Magnetic moments of GdAu2Sb2 (P21/m)

The starting structure is that of BaAu2Sb2 (P21/m), with Ba replaced by Gd.

VASP relaxed the atoms and the lattice in PBE+U, with PBE PAW potentials (Sb, Gd, Au), a 520 eV cutoff, Gaussian smearing of 0.1 eV, U = 6 eV on Gd f and 6×6×1 k-points along the computed cell's own vectors. The spins are collinear and spin–orbit coupling is left out, so no moment has an orbital part. An atom's moment is the part within a sphere round it, so the atoms' moments needn't add up to the cell's. In a test, a search of spin orders like the one below ended with antiparallel spins for three in four known antiferromagnets, and with parallel ones for seven in eight ferromagnets.

Computing times, on virtual CPUs of a shared Intel Xeon server
Method | k-points | Work | Runs | Total CPU time
PBE+U (VASP) | 6×6×1 | 1 cell of 20 atoms, relaxed | 22 | 38 h
A total includes any relaxation, mostly from another method's geometry, and further runs for band edges, spin states, other properties or references, whose cells and meshes can differ.

The atoms moved far, or the cell changed much in shape, as it relaxed. So its bonds may not be those of the starting structure. The PBE+U formation energy is against the pure elements, each relaxed by the same method, and has no fitted corrections. In a test on known compounds, such values lay typically 0.05 eV per atom from measured enthalpies, and over 0.18 in one case of ten. It doesn't show whether the crystal is stable against other compounds.

Net spin moment of the 20-atom cell: PBE+U gives 0.00 μB
Formation energy: PBE+U gives −0.467 eV/atom
Volume: PBE+U gives 25.22 Å³ per atom

In PBE+U the state given has antiparallel spins that cancel, and no gap or one of under 0.1 eV. Its spins started with sizes of 7 μB on Gd. The cell was doubled to hold this order. The crystal was first relaxed from a start with parallel spins, and two other patterns of signs were then tried at that geometry. The lower lay 1 meV per atom of Gd below the first state, so it was relaxed in its turn and is the one given. The first had parallel spins, with a net moment of 28.21 μB for this cell. So small a difference leaves the true order open. The relaxation kept the symmetry of the atoms and their starting spins. Any distortions of under 0.02 Å were then averaged out.

The crystal is monoclinic (P21/m). Its 20-atom cell in extended XYZ format, in Å:
20
Lattice="0 -4.5583 0 -4.6135 0 -0.6269 2.1978 0 -23.6847" pbc="T T T"
Sb -0.754 -3.419 -18.517
Sb -2.869 -1.14 -17.95
Sb -1.509 -1.14 -21.931
Sb -2.115 -3.419 -14.536
Sb 0.454 -3.419 -6.361
Sb -1.662 -1.14 -5.795
Sb -0.301 -1.14 -9.775
Sb -0.907 -3.419 -2.381
Gd 0.182 -1.14 -13.994
Gd 0.808 -3.419 -21.847
Gd -3.224 -1.14 -2.465
Gd -2.598 -3.419 -10.318
Au -1.258 -3.419 -24.089
Au 0.454 -3.419 -16.051
Au 0.536 -1.14 -19.789
Au -2.365 -1.14 -12.378
Au -0.051 -3.419 -11.933
Au -2.952 -3.419 -4.523
Au -2.869 -1.14 -8.26
Au -1.157 -1.14 -0.222

Spin moments in μB, in the same order of atoms:
PBE+U: 0.00 0.00 0.03 −0.03 0.00 0.00 −0.03 0.03 6.90 −6.90 −6.90 6.90 0.02 −0.01 0.01 −0.02 −0.02 0.01 −0.01 0.02